Cd4S2SeTe (Pmm2)

This crystal was built from Pb4S2SeTe (Pmm2; itself made from PbS by substitution) by replacing Pb by Cd.

Structure relaxed by rev-vdW-DF2 in the program VASP.

Computing times, on virtual CPUs of a shared server
Method | k-points | One run
rev-vdW-DF2 (VASP) | 10×9×4 | 2.5 min on 4 CPUs
One run is the wall time to compute the 8-atom cell from scratch, at fixed geometry with those k-points, plus any analysis of its bands, orbitals and charges, which differs between methods.

The cell's proportions changed by 22% as it relaxed. A machine-learned potential finds that this structure, once disturbed, distorts and gains at least 93 meV per atom. The density of states is a broadened average over interpolated bands, and can be 20% or more from the value at the Fermi level itself. The formation energy's elemental references include the S8 molecule.

Orthorhombic, Pmm2 (No. 25), with a = 3.880 Å, b = 3.945 Å, c = 12.979 Å
S 1a (0, 0, 0.6160), 1b (0, 1/2, 0.3760)
Se 1c (1/2, 0, 0.1411)
Te 1d (1/2, 1/2, 0.8811)
Cd 1c (1/2, 0, 0.3554), 1d (1/2, 1/2, 0.6409), 1a (0, 0, 0.8160), 1b (0, 1/2, 0.1735)

Method | Formation energy (eV/atom) | Volume per atom (Å³) | Density of states at E_F (states/eV per atom)
rev-vdW-DF2 | −0.362 | 24.83 | 0.16

It has no band gap in rev-vdW-DF2, and the states at the Fermi level are mainly Te p and Cd s.